Relaxed structures: Ga2Al3P5

A uniaxial stress strained Ga2Al3P5 along [11-20]. Positive strain is tensile. Indices refer to the conventional cell of the ordered crystal (R3m). On the cubic axes of the simpler crystal in which Al and Ga aren't told apart, [11-20] is of the type <110>. The atoms and the rest of the lattice relaxed, so that the only stress is the imposed one.

Ga2Al3P5 (R3m), relaxed in r2SCAN (VASP):
{"group": "R3m", "cell": {"a": 3.864, "c": 47.303}, "sites": [["Al", "3a", 0, 0, 0.1999], ["Al", "3a", 0, 0, 0.3999], ["Al", "3a", 0, 0, 0.6], ["Ga", "3a", 0, 0, 0.0001], ["Ga", "3a", 0, 0, 0.8], ["P", "3a", 0, 0, 0.0501], ["P", "3a", 0, 0, 0.25], ["P", "3a", 0, 0, 0.4499], ["P", "3a", 0, 0, 0.65], ["P", "3a", 0, 0, 0.85]]}

Ga2Al3P5 (R3m), relaxed in PBEsol (VASP):
{"group": "R3m", "cell": {"a": 3.86, "c": 47.263}, "sites": [["Al", "3a", 0, 0, 0.3999], ["Al", "3a", 0, 0, 0.6001], ["Al", "3a", 0, 0, 0.8001], ["Ga", "3a", 0, 0, 0.2], ["Ga", "3a", 0, 0, 0.9999], ["P", "3a", 0, 0, 0.1501], ["P", "3a", 0, 0, 0.3499], ["P", "3a", 0, 0, 0.55], ["P", "3a", 0, 0, 0.75], ["P", "3a", 0, 0, 0.95]]}

Ga2Al3P5 (R3m), +1.2% uniaxial strain along [11-20], relaxed in r2SCAN (VASP):
{"group": "Cm", "cell": {"a": 6.668, "b": 3.91, "c": 15.883, "beta": 97.76}, "sites": [["Al", "2a", 0.1004, 0.5, 0.7999], ["Al", "2a", 0.2002, 0, 0.5996], ["Al", "2a", 0.4004, 0, 0.1996], ["Ga", "2a", 0.0008, 0, 0], ["Ga", "2a", 0.3008, 0.5, 0.3999], ["P", "2a", 0.0495, 0, 0.1504], ["P", "2a", 0.1497, 0.5, 0.9502], ["P", "2a", 0.2493, 0, 0.7503], ["P", "2a", 0.3492, 0.5, 0.5502], ["P", "2a", 0.4498, 0, 0.35]]}

Ga2Al3P5 (R3m), +1.2% uniaxial strain along [11-20], relaxed in PBEsol (VASP):
{"group": "Cm", "cell": {"a": 6.659, "b": 3.906, "c": 15.865, "beta": 97.74}, "sites": [["Al", "2a", 0.1007, 0.5, 0.8001], ["Al", "2a", 0.2004, 0, 0.5994], ["Al", "2a", 0.4005, 0, 0.1996], ["Ga", "2a", 0.0006, 0, 0], ["Ga", "2a", 0.3004, 0.5, 0.3997], ["P", "2a", 0.0494, 0, 0.1502], ["P", "2a", 0.1497, 0.5, 0.9506], ["P", "2a", 0.2495, 0, 0.7503], ["P", "2a", 0.3492, 0.5, 0.5499], ["P", "2a", 0.4495, 0, 0.3502]]}

Ga2Al3P5 (R3m), +2.4% uniaxial strain along [11-20], relaxed in r2SCAN (VASP):
{"group": "Cm", "cell": {"a": 6.643, "b": 3.956, "c": 15.84, "beta": 97.46}, "sites": [["Al", "2a", 0.101, 0.5, 0.7997], ["Al", "2a", 0.2006, 0, 0.5994], ["Al", "2a", 0.4009, 0, 0.1994], ["Ga", "2a", 0.0012, 0, 0.9999], ["Ga", "2a", 0.3013, 0.5, 0.3997], ["P", "2a", 0.0489, 0, 0.1506], ["P", "2a", 0.1493, 0.5, 0.9503], ["P", "2a", 0.2488, 0, 0.7504], ["P", "2a", 0.3486, 0.5, 0.5505], ["P", "2a", 0.4493, 0, 0.3501]]}

Ga2Al3P5 (R3m), +2.4% uniaxial strain along [11-20], relaxed in PBEsol (VASP):
{"group": "Cm", "cell": {"a": 6.632, "b": 3.952, "c": 15.819, "beta": 97.42}, "sites": [["Al", "2a", 0.0989, 0.5, 0.8006], ["Al", "2a", 0.2992, 0.5, 0.4007], ["Al", "2a", 0.3987, 0, 0.2002], ["Ga", "2a", 0.1991, 0, 0.6004], ["Ga", "2a", 0.4988, 0.5, 0.0001], ["P", "2a", 0.0509, 0.5, 0.6497], ["P", "2a", 0.1515, 0, 0.4499], ["P", "2a", 0.251, 0.5, 0.2495], ["P", "2a", 0.3507, 0, 0.0493], ["P", "2a", 0.4512, 0.5, 0.8496]]}

Ga2Al3P5 (R3m), +3.6% uniaxial strain along [11-20], relaxed in r2SCAN (VASP):
{"group": "Cm", "cell": {"a": 6.617, "b": 4.003, "c": 15.797, "beta": 97.14}, "sites": [["Al", "2a", 0.0986, 0.5, 0.8008], ["Al", "2a", 0.2989, 0.5, 0.4007], ["Al", "2a", 0.3983, 0, 0.2005], ["Ga", "2a", 0.1985, 0, 0.6004], ["Ga", "2a", 0.4984, 0.5, 0.0003], ["P", "2a", 0.0512, 0.5, 0.6498], ["P", "2a", 0.152, 0, 0.4494], ["P", "2a", 0.2515, 0.5, 0.2494], ["P", "2a", 0.3511, 0, 0.0496], ["P", "2a", 0.4516, 0.5, 0.8492]]}

Ga2Al3P5 (R3m), +3.6% uniaxial strain along [11-20], relaxed in PBEsol (VASP):
{"group": "Cm", "cell": {"a": 6.605, "b": 3.999, "c": 15.773, "beta": 97.09}, "sites": [["Al", "2a", 0.102, 0.5, 0.7996], ["Al", "2a", 0.2013, 0, 0.5991], ["Al", "2a", 0.4016, 0, 0.1992], ["Ga", "2a", 0.0017, 0, 0.9997], ["Ga", "2a", 0.3014, 0.5, 0.3994], ["P", "2a", 0.0483, 0, 0.1506], ["P", "2a", 0.1489, 0.5, 0.9508], ["P", "2a", 0.2485, 0, 0.7507], ["P", "2a", 0.3479, 0.5, 0.5503], ["P", "2a", 0.4486, 0, 0.3505]]}

Ga2Al3P5 (R3m), +3.6% uniaxial strain along [11-20], other dimensions held, relaxed in r2SCAN (VASP):
{"group": "Cm", "cell": {"a": 6.692, "b": 4.003, "c": 15.924, "beta": 98.05}, "sites": [["Al", "2a", 0.0987, 0.5, 0.8007], ["Al", "2a", 0.2988, 0.5, 0.4007], ["Al", "2a", 0.3987, 0, 0.2005], ["Ga", "2a", 0.1986, 0, 0.6003], ["Ga", "2a", 0.4986, 0.5, 0.0002], ["P", "2a", 0.0512, 0.5, 0.6498], ["P", "2a", 0.1515, 0, 0.4494], ["P", "2a", 0.2515, 0.5, 0.2495], ["P", "2a", 0.3511, 0, 0.0497], ["P", "2a", 0.4513, 0.5, 0.8492]]}

Ga2Al3P5 (R3m), +3.6% uniaxial strain along [11-20], other dimensions held, relaxed in PBEsol (VASP):
{"group": "Cm", "cell": {"a": 6.685, "b": 3.999, "c": 15.911, "beta": 98.05}, "sites": [["Al", "2a", 0.0985, 0.5, 0.8007], ["Al", "2a", 0.2985, 0.5, 0.4008], ["Al", "2a", 0.3985, 0, 0.2003], ["Ga", "2a", 0.1987, 0, 0.6005], ["Ga", "2a", 0.4987, 0.5, 0.0002], ["P", "2a", 0.0513, 0.5, 0.6496], ["P", "2a", 0.1515, 0, 0.4497], ["P", "2a", 0.2516, 0.5, 0.2494], ["P", "2a", 0.3513, 0, 0.0493], ["P", "2a", 0.4514, 0.5, 0.8494]]}
